Relaxed structures: NbSe2

In a sheet of NbSe2, every Se atom was replaced by O, S or Te. Each began in the structure of NbSe2, and the atoms and the in-plane lattice relaxed within its symmetry.

A sheet of NbS2, held on the lattice of NbSe2, relaxed in PBE (VASP):
3
Lattice="3.0091 -1.7373 0 0 3.4746 0 0 0 16.3654" pbc="T T F"
S 1.003 1.737 6.659
Nb 0 0 8.181
S 1.003 1.737 9.703
